Relaxed structures: Cs2PdSb2

Superlattices of Cs2PdSb2 and Cs2PdBi2 were built with (001) interfaces. Each has n planes of Sb and then n of Bi, and n was varied. Each stands free: its atoms and lattice relaxed, so the two kinds of layer share one in-plane lattice. The two pure crystals are given unstrained, in the same structure.

Cs2PdSb2 (Cmcm), relaxed in HSE06 (VASP):
{"group": "Cmcm", "cell": {"a": 7.729, "b": 15.295, "c": 6.838}, "sites": [["Cs", "4c", 0, 0.201, 0.75], ["Cs", "4c", 0, 0.4019, 0.25], ["Pd", "4a", 0, 0, 0], ["Sb", "8g", 0.1792, 0.0988, 0.25]]}

Cs2PdSb2 (Cmcm), relaxed in PBEsol (VASP):
{"group": "Cmcm", "cell": {"a": 7.497, "b": 15.105, "c": 6.702}, "sites": [["Cs", "4c", 0, 0.1994, 0.75], ["Cs", "4c", 0, 0.4, 0.25], ["Pd", "4a", 0, 0, 0], ["Sb", "8g", 0.1867, 0.1, 0.25]]}

Cs2PdSb2 (Cmcm), relaxed in r2SCAN (VASP):
{"group": "Cmcm", "cell": {"a": 7.702, "b": 15.209, "c": 6.849}, "sites": [["Cs", "4c", 0, 0.1997, 0.75], ["Cs", "4c", 0, 0.3989, 0.25], ["Pd", "4a", 0, 0, 0], ["Sb", "8g", 0.1813, 0.0992, 0.25]]}

Cs2PdSb2 (Cmcm), relaxed in SG4 (VASP):
{"group": "Cmcm", "cell": {"a": 7.486, "b": 15.211, "c": 6.673}, "sites": [["Cs", "4c", 0, 0.1995, 0.75], ["Cs", "4c", 0, 0.4014, 0.25], ["Pd", "4a", 0, 0, 0], ["Sb", "8g", 0.1868, 0.0998, 0.25]]}

Cs2PdBiSb (Amm2), 1 + 1 superlattice, relaxed in PBEsol (VASP):
{"group": "Amm2", "cell": {"a": 6.802, "b": 7.547, "c": 15.105}, "sites": [["Bi", "4e", 0.5, 0.1958, 0.101], ["Cs", "2a", 0, 0, 0.1991], ["Cs", "2a", 0, 0, 0.5998], ["Cs", "2b", 0.5, 0, 0.394], ["Cs", "2b", 0.5, 0, 0.806], ["Pd", "4c", 0.2458, 0, 0.9994], ["Sb", "4d", 0, 0.1859, 0.9001]]}

Cs2PdBiSb (Amm2), 1 + 1 superlattice, relaxed in r2SCAN (VASP):
{"group": "Amm2", "cell": {"a": 6.939, "b": 7.749, "c": 15.245}, "sites": [["Bi", "4e", 0.5, 0.1903, 0.1004], ["Cs", "2a", 0, 0, 0.1995], ["Cs", "2a", 0, 0, 0.6004], ["Cs", "2b", 0.5, 0, 0.394], ["Cs", "2b", 0.5, 0, 0.8054], ["Pd", "4c", 0.2455, 0, 0.9992], ["Sb", "4d", 0, 0.1806, 0.9008]]}

Cs2PdBiSb (Amm2), 1 + 1 superlattice, relaxed in SG4 (VASP):
{"group": "Amm2", "cell": {"a": 6.775, "b": 7.543, "c": 15.212}, "sites": [["Bi", "4e", 0.5, 0.1959, 0.1008], ["Cs", "2a", 0, 0, 0.1994], ["Cs", "2a", 0, 0, 0.5982], ["Cs", "2b", 0.5, 0, 0.395], ["Cs", "2b", 0.5, 0, 0.8061], ["Pd", "4c", 0.2458, 0, 0.9995], ["Sb", "4d", 0, 0.1858, 0.9004]]}

Cs2PdBiSb (C2/m), 2 + 2 superlattice, relaxed in PBEsol (VASP) (doubtful: differences from other cells or methods may come from unequal k-meshes, smearings or other settings):
{"group": "C2/m", "cell": {"a": 15.298, "b": 7.409, "c": 13.545, "beta": 90.02}, "sites": [["Bi", "8j", 0.1006, 0.2008, 0.6259], ["Cs", "4i", 0.1004, 0.5, 0.8802], ["Cs", "4i", 0.106, 0.5, 0.3695], ["Cs", "4i", 0.1936, 0, 0.3729], ["Cs", "4i", 0.1987, 0, 0.8774], ["Pd", "2a", 0, 0, 0], ["Pd", "2c", 0, 0, 0.5], ["Pd", "4i", 0, 0, 0.2473], ["Sb", "8j", 0.0984, 0.1895, 0.1242]]}

Cs2PdBiSb (C2/m), 2 + 2 superlattice, relaxed in r2SCAN (VASP) (doubtful: differences from other cells or methods may come from unequal k-meshes, smearings or other settings):
{"group": "C2/m", "cell": {"a": 15.328, "b": 7.693, "c": 13.854, "beta": 90.0}, "sites": [["Bi", "8j", 0.1005, 0.1923, 0.6261], ["Cs", "4i", 0.1012, 0.5, 0.8798], ["Cs", "4i", 0.1056, 0.5, 0.3699], ["Cs", "4i", 0.1943, 0, 0.373], ["Cs", "4i", 0.1994, 0, 0.8772], ["Pd", "2a", 0, 0, 0], ["Pd", "2c", 0, 0, 0.5], ["Pd", "4i", 0.0001, 0, 0.2468], ["Sb", "8j", 0.0982, 0.1819, 0.1239]]}

Cs2PdBiSb (C2/m), 2 + 2 superlattice, relaxed in SG4 (VASP) (doubtful: differences from other cells or methods may come from unequal k-meshes, smearings or other settings):
{"group": "C2/m", "cell": {"a": 15.408, "b": 7.397, "c": 13.491, "beta": 90.02}, "sites": [["Bi", "8j", 0.1004, 0.2012, 0.6258], ["Cs", "4i", 0.0989, 0.5, 0.8803], ["Cs", "4i", 0.105, 0.5, 0.3692], ["Cs", "4i", 0.1937, 0, 0.3727], ["Cs", "4i", 0.1989, 0, 0.8777], ["Pd", "2a", 0, 0, 0], ["Pd", "2c", 0, 0, 0.5], ["Pd", "4i", 0.0001, 0, 0.7526], ["Sb", "8j", 0.098, 0.1896, 0.1243]]}

Cs2PdBi2 (Cmcm), relaxed in SG4 (VASP):
{"group": "Cmcm", "cell": {"a": 7.602, "b": 15.214, "c": 6.871}, "sites": [["Bi", "8g", 0.1949, 0.1007, 0.25], ["Cs", "4c", 0, 0.1937, 0.75], ["Cs", "4c", 0, 0.395, 0.25], ["Pd", "4a", 0, 0, 0]]}
